Monoclinic Li2Y2IBr7 from first principles

This crystal was derived from LiYI4 (P2/m) by replacing 87.5% of the I by Br in an ordered pattern.

Method
The geometry is from HSE06+D3 (VASP, 520 eV cutoff) under symmetry constraints. Values from r2SCAN+D3(BJ) (VASP) follow a separate relaxation.

Computing times, on virtual CPUs of a shared Intel Xeon server
Method | k-points | One run
HSE06+D3 (VASP) | 2×2×2 | 6.1 min on 12 CPUs
r2SCAN+D3(BJ) (VASP) | 4×4×4 | 4.4 min on 6 CPUs
DD-PBE0 (VASP) | 2×2×2 | 4 min on 8 CPUs
One run is the wall time to compute the 12-atom cell from scratch, at fixed geometry with those k-points, plus any analysis of its bands, orbitals and charges, which differs between methods. One run of DD-PBE0 (VASP) leaves out the run for its permittivity. Semilocal runs correct the energies, forces and stresses of HSE06+D3 (VASP) for a coarse k-mesh, and a single run's time leaves them out.

Spin-orbit coupling is left out of the properties listed below, though the crystal holds I. The formation energy's elemental references include the Br2 molecule and the I2 molecule. HSE06+D3 (VASP): In tests on layered crystals, this functional mostly had a layer's own lattice within 1%, but put the layers 2 to 3% too far apart. The HSE06+D3 k-mesh is coarse, which can put its gap about 0.05 eV off.

Properties
Band gap (eV): HSE06+D3 gives 3.74, r2SCAN+D3(BJ) gives 2.91
Formation energy (eV/atom): r2SCAN+D3(BJ) gives −2.150
Volume per atom (Å³): HSE06+D3 gives 31.67, r2SCAN+D3(BJ) gives 30.33

In HSE06+D3 the gap is direct in this ordered cell; the valence edge is mainly I p and Br p; the conduction edge is mainly Y d. The hybrid DD-PBE0 in the program VASP disagrees on the band gap, giving 4.74 eV.

Stability
At 0 K, the machine-learned potential PET-MAD-S 1.6+D3(BJ) finds no imaginary vibration at the zone centre. Its HSE06+D3 energy of mixing from LiYI4 and LiYBr4 in the P2/m structure is +3 meV/atom.

Structure
The crystal is monoclinic (Cm). Its primitive cell in POSCAR format:
Li2Y2IBr7
1.0
-2.1885 -4.0976 6.6433
2.1885 -4.0976 -6.6433
6.9938 -4.0976 -0.0392
Li Y Br I
2 2 7 1
Direct
0.0058 0.0006 0.004
0.4954 0.4902 0.004
0.5013 0.4991 0.4996
0.0036 0.9996 0.4967
0.2491 0.4867 0.2638
0.7495 0.9871 0.2638
0.7539 0.5129 0.7363
0.2508 0.0098 0.7363
0.2448 0.0199 0.2353
0.7424 0.5218 0.2359
0.2602 0.475 0.7647
0.7431 0.9972 0.7597